Relaxed structures from a DFT study of Cr on Ga's site in GaN (P63mc)

They can include metastable forms, forms that only their symmetry keeps from distorting, and reference structures, such as a clean host or a free molecule. Many lattices were held, and may come from another functional.

A supercell with the defect (1 Cr, 35 Ga and 36 N atoms, charge +1, net moment 2 μB), relaxed in r2SCAN:
72
Lattice="9.567 0 0 4.7835 8.2853 0 0 0 10.3854" pbc="T T T"
Ga 3.204 1.857 0.011
Ga 6.364 1.857 0.011
Ga 4.784 4.602 0.003
Ga 7.952 4.606 0.011
Ga 11.183 4.606 0.011
Ga 6.371 7.343 0.011
Ga 12.763 7.343 0.011
Ga 9.567 7.364 0.009
N 9.567 1.84 1.868
N 3.192 1.842 1.956
N 6.376 1.842 1.956
N 4.784 4.602 1.957
N 7.97 4.603 1.956
N 11.165 4.603 1.956
N 6.378 7.36 1.956
N 9.567 7.364 1.96
N 12.756 7.36 1.956
Ga 1.611 0.911 2.587
Ga 4.784 0.917 2.604
Ga 7.957 0.91 2.587
Ga 3.193 3.684 2.605
Ga 6.375 3.684 2.605
Ga 9.567 3.699 2.587
Ga 4.784 6.439 2.605
Ga 7.975 6.445 2.604
Ga 11.159 6.444 2.604
N 1.591 0.922 4.538
N 7.977 0.922 4.538
N 9.567 3.677 4.538
N 4.784 0.92 4.557
N 3.189 3.681 4.557
N 6.378 3.681 4.557
N 4.784 6.444 4.557
N 7.972 6.443 4.557
N 11.162 6.443 4.557
Ga 3.189 1.841 5.189
Ga 6.379 1.841 5.189
Ga 9.567 1.84 5.179
Ga 4.784 4.602 5.194
Ga 7.972 4.601 5.189
Ga 11.162 4.601 5.19
Ga 6.377 7.364 5.189
Ga 9.567 7.364 5.194
Ga 12.757 7.364 5.189
N 9.567 1.84 7.139
N 4.784 4.602 7.149
N 3.186 1.839 7.153
N 6.381 1.839 7.154
N 7.976 4.6 7.153
N 11.158 4.6 7.154
N 6.378 7.367 7.153
N 9.567 7.364 7.151
N 12.756 7.367 7.153
Ga 1.592 0.921 7.764
Ga 4.784 0.917 7.783
Ga 7.975 0.921 7.764
Ga 3.191 3.683 7.784
Ga 6.376 3.683 7.784
Ga 9.567 3.678 7.764
Ga 4.784 6.441 7.784
Ga 7.975 6.445 7.782
Ga 11.159 6.445 7.782
N 4.784 0.918 9.744
N 3.19 3.682 9.742
N 6.377 3.682 9.742
N 4.784 6.442 9.742
N 7.974 6.444 9.744
N 11.16 6.444 9.744
N 1.545 0.948 9.765
N 8.022 0.948 9.765
N 9.567 3.624 9.765
Cr 9.567 1.84 10.363

A supercell with the defect (1 Cr, 95 Ga and 96 N atoms, charge +1, net moment 2 μB), relaxed in r2SCAN:
192
Lattice="12.756 0 0 6.378 11.047 0 0 0 15.5782" pbc="T T T"
Ga 6.378 1.844 0.001
Ga 3.204 1.858 0.011
Ga 9.551 1.858 0.011
Ga 4.791 4.607 0.002
Ga 7.967 4.607 0.001
Ga 11.141 4.609 0.01
Ga 14.373 4.607 0.01
Ga 6.379 7.358 0.002
Ga 9.566 7.364 0.001
Ga 12.756 7.367 0.004
Ga 15.947 7.363 0.001
Ga 7.968 10.106 0.01
Ga 11.164 10.125 0.004
Ga 14.349 10.125 0.004
Ga 17.546 10.105 0.011
N 12.755 1.84 1.868
N 3.19 1.842 1.956
N 6.377 1.841 1.954
N 9.564 1.842 1.956
N 4.783 4.602 1.956
N 7.972 4.602 1.955
N 11.159 4.603 1.955
N 14.352 4.603 1.956
N 6.378 7.364 1.956
N 9.566 7.364 1.954
N 12.756 7.364 1.957
N 15.945 7.364 1.954
N 7.972 10.123 1.955
N 11.161 10.126 1.957
N 14.35 10.126 1.957
N 17.54 10.123 1.956
Ga 1.61 0.911 2.59
Ga 4.788 0.917 2.601
Ga 7.966 0.917 2.602
Ga 11.145 0.91 2.59
Ga 3.194 3.685 2.605
Ga 6.378 3.682 2.6
Ga 9.561 3.685 2.604
Ga 12.755 3.7 2.59
Ga 4.784 6.443 2.6
Ga 7.972 6.443 2.6
Ga 11.161 6.449 2.601
Ga 14.35 6.449 2.601
Ga 6.378 9.199 2.604
Ga 9.572 9.202 2.602
Ga 12.756 9.205 2.601
Ga 15.94 9.202 2.602
N 1.589 0.924 4.537
N 11.168 0.924 4.538
N 12.757 3.676 4.537
N 4.784 0.921 4.553
N 7.974 0.921 4.553
N 3.19 3.683 4.554
N 6.379 3.683 4.554
N 9.568 3.683 4.553
N 4.784 6.445 4.554
N 7.974 6.445 4.554
N 11.163 6.444 4.553
N 14.351 6.444 4.553
N 6.379 9.206 4.554
N 9.568 9.207 4.553
N 12.757 9.206 4.554
N 15.946 9.207 4.553
Ga 3.19 1.842 5.192
Ga 6.379 1.842 5.196
Ga 9.567 1.843 5.192
Ga 12.757 1.842 5.196
Ga 4.786 4.604 5.197
Ga 7.972 4.604 5.197
Ga 11.162 4.603 5.192
Ga 14.352 4.603 5.192
Ga 6.379 7.363 5.197
Ga 9.567 7.365 5.197
Ga 12.757 7.366 5.197
Ga 15.947 7.365 5.196
Ga 7.973 10.126 5.192
Ga 11.163 10.127 5.197
Ga 14.351 10.127 5.197
Ga 17.541 10.126 5.192
N 3.187 1.84 7.147
N 9.568 1.84 7.147
N 12.755 1.841 7.148
N 11.162 4.601 7.147
N 14.348 4.601 7.147
N 7.972 10.128 7.147
N 17.539 10.128 7.147
N 6.377 1.84 7.151
N 4.782 4.602 7.151
N 7.972 4.602 7.151
N 6.377 7.365 7.152
N 9.567 7.364 7.151
N 12.755 7.364 7.151
N 15.944 7.364 7.151
N 11.161 10.126 7.151
N 14.35 10.126 7.151
Ga 1.595 0.919 7.788
Ga 4.783 0.92 7.789
Ga 7.972 0.92 7.789
Ga 11.16 0.919 7.788
Ga 3.188 3.682 7.788
Ga 6.377 3.682 7.79
Ga 9.567 3.682 7.788
Ga 12.755 3.683 7.788
Ga 4.783 6.444 7.79
Ga 7.972 6.444 7.79
Ga 11.161 6.444 7.789
Ga 14.35 6.444 7.789
Ga 6.377 9.206 7.788
Ga 9.566 9.206 7.789
Ga 12.755 9.205 7.79
Ga 15.944 9.205 7.789
N 1.596 0.921 9.747
N 4.783 0.922 9.748
N 7.974 0.922 9.748
N 11.161 0.921 9.747
N 3.189 3.683 9.748
N 6.379 3.683 9.747
N 9.569 3.683 9.748
N 12.757 3.684 9.747
N 4.784 6.445 9.747
N 7.974 6.445 9.747
N 11.162 6.444 9.748
N 14.351 6.444 9.748
N 6.379 9.208 9.748
N 9.567 9.207 9.748
N 12.757 9.207 9.747
N 15.947 9.207 9.748
Ga 3.191 1.842 10.382
Ga 6.378 1.843 10.383
Ga 9.566 1.843 10.382
Ga 12.756 1.842 10.369
Ga 4.785 4.604 10.382
Ga 7.972 4.604 10.382
Ga 11.161 4.605 10.383
Ga 14.352 4.605 10.382
Ga 6.379 7.364 10.382
Ga 9.567 7.365 10.384
Ga 12.757 7.366 10.383
Ga 15.946 7.365 10.384
Ga 7.974 10.126 10.383
Ga 11.163 10.127 10.383
Ga 14.351 10.127 10.383
Ga 17.54 10.126 10.382
N 3.185 1.84 12.349
N 6.377 1.84 12.344
N 9.568 1.84 12.349
N 12.754 1.84 12.336
N 4.782 4.602 12.341
N 7.972 4.602 12.341
N 11.163 4.6 12.349
N 14.348 4.6 12.349
N 6.377 7.364 12.341
N 9.567 7.364 12.344
N 12.755 7.364 12.342
N 15.944 7.364 12.344
N 7.971 10.129 12.35
N 11.161 10.126 12.342
N 14.349 10.126 12.342
N 17.539 10.128 12.349
Ga 1.591 0.922 12.956
Ga 4.784 0.918 12.977
Ga 7.969 0.918 12.977
Ga 11.162 0.921 12.955
Ga 3.192 3.685 12.978
Ga 6.377 3.682 12.979
Ga 9.562 3.684 12.978
Ga 12.756 3.679 12.956
Ga 4.783 6.444 12.979
Ga 7.971 6.444 12.979
Ga 11.162 6.447 12.978
Ga 14.348 6.446 12.977
Ga 6.377 9.201 12.978
Ga 9.569 9.205 12.978
Ga 12.755 9.205 12.979
Ga 15.941 9.205 12.977
N 4.775 0.92 14.937
N 7.981 0.92 14.937
N 3.192 3.684 14.936
N 6.379 3.681 14.937
N 9.566 3.684 14.937
N 4.783 6.445 14.937
N 7.974 6.445 14.936
N 11.167 6.437 14.937
N 14.346 6.437 14.937
N 6.379 9.205 14.937
N 9.564 9.214 14.938
N 12.756 9.206 14.938
N 15.949 9.214 14.937
N 11.211 0.95 14.958
N 1.544 0.953 14.958
N 12.758 3.622 14.958
Cr 12.754 1.84 15.555

A supercell with the defect (1 Cr, 35 Ga and 36 N atoms, charge +1, net moment 2 μB), relaxed in HSE06 with r2SCAN's correction to the forces for the k-mesh:
72
Lattice="9.5511 0 0 4.7755 8.2715 0 0 0 10.3603" pbc="T T T"
Ga 3.201 1.857 0.011
Ga 6.355 1.858 0.011
Ga 4.778 4.597 0.003
Ga 7.939 4.602 0.011
Ga 11.167 4.601 0.011
Ga 6.362 7.333 0.011
Ga 12.745 7.333 0.011
Ga 9.553 7.355 0.009
N 9.548 1.835 1.861
N 3.184 1.838 1.952
N 6.362 1.838 1.952
N 4.773 4.593 1.954
N 7.953 4.594 1.952
N 11.143 4.594 1.952
N 6.364 7.346 1.952
N 9.548 7.35 1.956
N 12.732 7.346 1.952
Ga 1.606 0.907 2.58
Ga 4.773 0.914 2.598
Ga 7.94 0.907 2.58
Ga 3.185 3.676 2.599
Ga 6.361 3.676 2.599
Ga 9.549 3.694 2.58
Ga 4.773 6.427 2.599
Ga 7.959 6.433 2.598
Ga 11.138 6.433 2.598
N 1.591 0.924 4.527
N 4.778 0.922 4.547
N 7.966 0.924 4.527
N 3.186 3.678 4.547
N 6.37 3.678 4.547
N 9.554 3.674 4.527
N 4.778 6.436 4.547
N 7.962 6.435 4.547
N 11.146 6.435 4.547
Ga 3.186 1.841 5.177
Ga 6.37 1.841 5.177
Ga 9.554 1.84 5.165
Ga 4.778 4.597 5.181
Ga 7.961 4.597 5.176
Ga 11.146 4.597 5.177
Ga 6.369 7.354 5.176
Ga 9.553 7.355 5.182
Ga 12.738 7.355 5.176
N 3.178 1.834 7.138
N 6.368 1.834 7.138
N 9.549 1.836 7.123
N 4.773 4.593 7.134
N 7.96 4.591 7.138
N 11.137 4.591 7.139
N 9.549 7.35 7.135
N 6.365 7.354 7.138
N 12.732 7.354 7.138
Ga 1.586 0.919 7.745
Ga 7.96 0.919 7.745
Ga 9.548 3.67 7.745
Ga 4.773 0.914 7.764
Ga 3.183 3.675 7.765
Ga 6.363 3.675 7.765
Ga 4.773 6.429 7.765
Ga 7.959 6.433 7.763
Ga 11.138 6.433 7.764
N 4.779 0.92 9.722
N 1.541 0.952 9.746
N 8.017 0.952 9.746
N 9.553 3.616 9.746
N 3.187 3.679 9.72
N 6.369 3.679 9.72
N 4.778 6.434 9.72
N 7.963 6.436 9.723
N 11.145 6.436 9.722
Cr 9.554 1.84 10.339

A supercell with the defect (1 Cr, 35 Ga and 36 N atoms, charge +1, net moment 2 μB), relaxed in PBEsol with r2SCAN's correction to the forces for the k-mesh:
72
Lattice="9.5416 0 0 4.7708 8.2633 0 0 0 10.3637" pbc="T T T"
Ga 3.197 1.856 0.013
Ga 6.351 1.856 0.013
Ga 4.774 4.593 0.005
Ga 7.933 4.597 0.013
Ga 11.156 4.596 0.013
Ga 6.356 7.327 0.012
Ga 9.545 7.348 0.01
Ga 12.732 7.327 0.013
N 9.538 1.833 1.856
N 3.181 1.835 1.952
N 6.355 1.836 1.952
N 4.768 4.588 1.953
N 7.945 4.59 1.952
N 11.132 4.589 1.952
N 6.358 7.339 1.952
N 9.539 7.342 1.956
N 12.719 7.338 1.952
Ga 1.602 0.907 2.581
Ga 4.768 0.913 2.6
Ga 7.933 0.907 2.581
Ga 3.181 3.672 2.601
Ga 6.355 3.672 2.601
Ga 9.539 3.687 2.581
Ga 4.768 6.421 2.601
Ga 7.951 6.426 2.6
Ga 11.126 6.426 2.6
N 1.589 0.923 4.527
N 4.774 0.921 4.548
N 7.959 0.923 4.527
N 3.183 3.675 4.548
N 6.365 3.675 4.548
N 9.545 3.67 4.527
N 4.774 6.43 4.548
N 7.954 6.429 4.548
N 11.136 6.429 4.548
Ga 3.183 1.839 5.179
Ga 6.365 1.839 5.18
Ga 9.544 1.839 5.168
Ga 4.774 4.593 5.184
Ga 7.954 4.592 5.18
Ga 11.135 4.592 5.18
Ga 6.363 7.348 5.18
Ga 9.544 7.348 5.185
Ga 12.726 7.348 5.179
N 3.174 1.832 7.139
N 6.361 1.832 7.14
N 9.539 1.833 7.124
N 4.768 4.588 7.134
N 7.952 4.586 7.139
N 11.125 4.586 7.14
N 6.358 7.346 7.139
N 9.539 7.342 7.136
N 12.719 7.346 7.139
Ga 1.584 0.918 7.751
Ga 4.768 0.913 7.767
Ga 7.952 0.917 7.751
Ga 3.18 3.671 7.768
Ga 6.356 3.671 7.769
Ga 9.539 3.666 7.751
Ga 4.768 6.422 7.769
Ga 7.951 6.426 7.767
Ga 11.127 6.426 7.767
N 4.774 0.919 9.724
N 1.539 0.953 9.748
N 8.009 0.952 9.748
N 9.545 3.612 9.748
N 3.185 3.676 9.721
N 6.363 3.676 9.722
N 4.774 6.428 9.722
N 7.956 6.431 9.723
N 11.134 6.43 9.724
Cr 9.544 1.839 10.34
